Relaxed structures: Fe

Films of Fe with (111) faces were cut to different thicknesses. Each has the bulk's composition, and bare surfaces. The in-plane lattice was held at the bulk's, and all atoms relaxed.

The (111) surface of Fe (Fm-3m), 5.9 Å film, spin-polarized, relaxed in PBEsol (VASP):
3
Lattice="2.4062 0 0 -1.2031 2.0838 0 0 0 16.9373" pbc="T T F"
Fe 1.203 0.695 6.527
Fe 0 1.389 8.469
Fe 0 0 10.411

The (111) surface of Fe (Fm-3m), 5.9 Å film, spin-polarized, relaxed in r2SCAN (our DFT code) (doubtful):
3
Lattice="2.5792 0 0 -1.2896 2.2336 0 0 0 16.9373" pbc="T T F"
Fe 1.29 0.745 6.382
Fe 0 1.489 8.469
Fe 0 0 10.556

The (111) surface of Fe (Fm-3m), 5.9 Å film, spin-polarized, relaxed in rMS-RPBEl (VASP) (doubtful):
3
Lattice="2.57 0 0 -1.285 2.2257 0 0 0 16.9373" pbc="T T F"
Fe 1.285 0.742 6.367
Fe 0 1.484 8.469
Fe 0 0 10.57

The (111) surface of Fe (Fm-3m), 7.9 Å film, spin-polarized, relaxed in PBEsol (VASP):
4
Lattice="2.4062 0 0 -1.2031 2.0838 0 0 0 18.906" pbc="T T F"
Fe 1.203 0.695 6.511
Fe 0 1.389 8.478
Fe 0 0 10.428
Fe 1.203 0.695 12.395

The (111) surface of Fe (Fm-3m), 7.9 Å film, spin-polarized, relaxed in r2SCAN (our DFT code) (doubtful):
4
Lattice="2.5792 0 0 -1.2896 2.2336 0 0 0 18.906" pbc="T T F"
Fe 1.29 0.745 6.314
Fe 0 1.489 8.403
Fe 0 0 10.503
Fe 1.29 0.745 12.592

The (111) surface of Fe (Fm-3m), 7.9 Å film, spin-polarized, relaxed in rMS-RPBEl (VASP) (doubtful):
4
Lattice="2.57 0 0 -1.285 2.2257 0 0 0 18.906" pbc="T T F"
Fe 1.285 0.742 6.419
Fe 0 1.484 8.447
Fe 0 0 10.459
Fe 1.285 0.742 12.487

The (111) surface of Fe (Fm-3m), 9.8 Å film, spin-polarized, relaxed in PBEsol (VASP) (doubtful):
5
Lattice="2.4062 0 0 -1.2031 2.0838 0 0 0 20.8746" pbc="T T F"
Fe 1.203 0.695 6.534
Fe 0 1.389 8.451
Fe 0 0 10.437
Fe 1.203 0.695 12.424
Fe 0 1.389 14.34

The (111) surface of Fe (Fm-3m), 9.8 Å film, spin-polarized, relaxed in r2SCAN (our DFT code) (doubtful):
5
Lattice="2.5792 0 0 -1.2896 2.2336 0 0 0 20.8746" pbc="T T F"
Fe 1.29 0.745 6.242
Fe 0 1.489 8.335
Fe 0 0 10.437
Fe 1.29 0.745 12.539
Fe 0 1.489 14.632

The (111) surface of Fe (Fm-3m), 9.8 Å film, spin-polarized, relaxed in rMS-RPBEl (VASP) (doubtful):
5
Lattice="2.57 0 0 -1.285 2.2257 0 0 0 20.8746" pbc="T T F"
Fe 1.285 0.742 6.383
Fe 0 1.484 8.429
Fe 0 0 10.437
Fe 1.285 0.742 12.446
Fe 0 1.484 14.492

The (111) surface of Fe (Fm-3m), 11.8 Å film, spin-polarized, relaxed in PBEsol (VASP) (doubtful):
6
Lattice="2.4062 0 0 -1.2031 2.0838 0 0 0 22.8433" pbc="T T F"
Fe 1.203 0.695 6.499
Fe 0 1.389 8.459
Fe 0 0 10.439
Fe 1.203 0.695 12.404
Fe 0 1.389 14.384
Fe 0 0 16.344

The (111) surface of Fe (Fm-3m), 11.8 Å film, spin-polarized, relaxed in r2SCAN (our DFT code) (doubtful):
6
Lattice="2.5792 0 0 -1.2896 2.2336 0 0 0 22.8433" pbc="T T F"
Fe 1.29 0.745 6.175
Fe 0 1.489 8.267
Fe 0 0 10.371
Fe 1.29 0.745 12.472
Fe 0 1.489 14.577
Fe 0 0 16.669

The (111) surface of Fe (Fm-3m), 11.8 Å film, spin-polarized, relaxed in rMS-RPBEl (VASP) (doubtful):
6
Lattice="2.57 0 0 -1.285 2.2257 0 0 0 22.8433" pbc="T T F"
Fe 1.285 0.742 6.328
Fe 0 1.484 8.388
Fe 0 0 10.422
Fe 1.285 0.742 12.422
Fe 0 1.484 14.455
Fe 0 0 16.515
